Relaxed structures: HfZrTa2Si2

In HfZrTa2Si2, every Hf atom was replaced by Nb or Mo. Each began in the structure of HfZrTa2Si2, and the atoms and the lattice relaxed within its symmetry.

HfZrTa2Si2 (Fmm2), relaxed in PBEsol (our DFT code):
{"group": "Fmm2", "cell": {"a": 5.133, "b": 9.063, "c": 8.738}, "sites": [["Hf", "4a", 0, 0, 0.8393], ["Si", "8b", 0.25, 0.25, 0.2503], ["Ta", "8c", 0, 0.1578, 0.5], ["Zr", "4a", 0, 0, 0.1602]]}

HfZrTa2Si2 (Fmm2), relaxed in vdW-DF3-opt2 (Quantum ESPRESSO):
{"group": "Fmm2", "cell": {"a": 5.157, "b": 9.098, "c": 8.771}, "sites": [["Hf", "4a", 0, 0, 0.8393], ["Si", "8b", 0.25, 0.25, 0.2503], ["Ta", "8c", 0, 0.1572, 0.5], ["Zr", "4a", 0, 0, 0.1601]]}

HfZrTa2Si2 (Fmm2), relaxed in r2SCAN+SOC (our DFT code):
{"group": "Fmm2", "cell": {"a": 5.151, "b": 9.118, "c": 8.794}, "sites": [["Hf", "4a", 0, 0, 0.8391], ["Si", "8b", 0.25, 0.25, 0.2504], ["Ta", "8c", 0, 0.1584, 0.5001], ["Zr", "4a", 0, 0, 0.1599]]}

HfZrTa2Si2 (Fmm2), relaxed in HSE06 (our DFT code):
{"group": "Fmm2", "cell": {"a": 5.146, "b": 9.119, "c": 8.808}, "sites": [["Hf", "4a", 0, 0, 0.8392], ["Si", "8b", 0.25, 0.25, 0.2501], ["Ta", "8c", 0, 0.1582, 0.4999], ["Zr", "4a", 0, 0, 0.1608]]}

HfZrTa2Si2 (Fmm2), relaxed in LDA (SIESTA):
{"group": "Fmm2", "cell": {"a": 5.096, "b": 8.995, "c": 8.651}, "sites": [["Hf", "4a", 0, 0, 0.8393], ["Si", "8b", 0.25, 0.25, 0.2505], ["Ta", "8c", 0, 0.1572, 0.5001], ["Zr", "4a", 0, 0, 0.1594]]}

NbZrTa2Si2 (Fmm2), relaxed in PBEsol (our DFT code):
{"group": "Fmm2", "cell": {"a": 5.108, "b": 8.879, "c": 8.732}, "sites": [["Nb", "4a", 0, 0, 0.8342], ["Si", "8b", 0.25, 0.25, 0.2527], ["Ta", "8c", 0, 0.1611, 0.5016], ["Zr", "4a", 0, 0, 0.1572]]}

NbZrTa2Si2 (Fmm2), relaxed in HSE06 (our DFT code):
{"group": "Fmm2", "cell": {"a": 5.123, "b": 8.913, "c": 8.785}, "sites": [["Nb", "4a", 0, 0, 0.8336], ["Si", "8b", 0.25, 0.25, 0.2525], ["Ta", "8c", 0, 0.162, 0.5014], ["Zr", "4a", 0, 0, 0.1587]]}

NbZrTa2Si2 (Fmm2), relaxed in LDA (SIESTA):
{"group": "Fmm2", "cell": {"a": 5.078, "b": 8.823, "c": 8.653}, "sites": [["Nb", "4a", 0, 0, 0.8345], ["Si", "8b", 0.25, 0.25, 0.2528], ["Ta", "8c", 0, 0.1605, 0.5016], ["Zr", "4a", 0, 0, 0.1567]]}

MoZrTa2Si2 (Fmm2), relaxed in vdW-DF3-opt2 (Quantum ESPRESSO):
{"group": "Fmm2", "cell": {"a": 5.102, "b": 8.78, "c": 8.73}, "sites": [["Mo", "4a", 0, 0, 0.8272], ["Si", "8b", 0.25, 0.25, 0.2554], ["Ta", "8c", 0, 0.1624, 0.5041], ["Zr", "4a", 0, 0, 0.1538]]}

MoZrTa2Si2 (Fmm2), relaxed in r2SCAN+SOC (our DFT code):
{"group": "Fmm2", "cell": {"a": 5.091, "b": 8.81, "c": 8.746}, "sites": [["Mo", "4a", 0, 0, 0.8272], ["Si", "8b", 0.25, 0.25, 0.2551], ["Ta", "8c", 0, 0.1634, 0.5037], ["Zr", "4a", 0, 0, 0.1551]]}

MoZrTa2Si2 (Fmm2), relaxed in HSE06 (our DFT code):
{"group": "Fmm2", "cell": {"a": 5.088, "b": 8.784, "c": 8.733}, "sites": [["Mo", "4a", 0, 0, 0.826], ["Si", "8b", 0.25, 0.25, 0.255], ["Ta", "8c", 0, 0.164, 0.5039], ["Zr", "4a", 0, 0, 0.1563]]}

MoZrTa2Si2 (Fmm2), relaxed in LDA (SIESTA):
{"group": "Fmm2", "cell": {"a": 5.05, "b": 8.688, "c": 8.621}, "sites": [["Mo", "4a", 0, 0, 0.828], ["Si", "8b", 0.25, 0.25, 0.2554], ["Ta", "8c", 0, 0.1619, 0.5039], ["Zr", "4a", 0, 0, 0.1535]]}

NbZrTa2Si2 (Fmm2), held on the lattice of HfZrTa2Si2, relaxed in r2SCAN (our DFT code):
{"group": "Fmm2", "cell": {"a": 5.155, "b": 9.119, "c": 8.795}, "sites": [["Nb", "4a", 0, 0, 0.8325], ["Si", "8b", 0.25, 0.25, 0.2526], ["Ta", "8c", 0, 0.1614, 0.5016], ["Zr", "4a", 0, 0, 0.159]]}

NbZrTa2Si2 (Fmm2), held on the lattice of HfZrTa2Si2, relaxed in PBEsol (our DFT code):
{"group": "Fmm2", "cell": {"a": 5.133, "b": 9.063, "c": 8.738}, "sites": [["Nb", "4a", 0, 0, 0.8328], ["Si", "8b", 0.25, 0.25, 0.2527], ["Ta", "8c", 0, 0.1607, 0.5017], ["Zr", "4a", 0, 0, 0.1585]]}

NbZrTa2Si2 (Fmm2), held on the lattice of HfZrTa2Si2, relaxed in HSE06 (our DFT code):
{"group": "Fmm2", "cell": {"a": 5.146, "b": 9.119, "c": 8.809}, "sites": [["Nb", "4a", 0, 0, 0.8321], ["Si", "8b", 0.25, 0.25, 0.2525], ["Ta", "8c", 0, 0.1616, 0.5015], ["Zr", "4a", 0, 0, 0.1598]]}

NbZrTa2Si2 (Fmm2), held on the lattice of HfZrTa2Si2, relaxed in LDA (SIESTA):
{"group": "Fmm2", "cell": {"a": 5.096, "b": 8.995, "c": 8.651}, "sites": [["Nb", "4a", 0, 0, 0.8332], ["Si", "8b", 0.25, 0.25, 0.2528], ["Ta", "8c", 0, 0.1601, 0.5017], ["Zr", "4a", 0, 0, 0.1577]]}
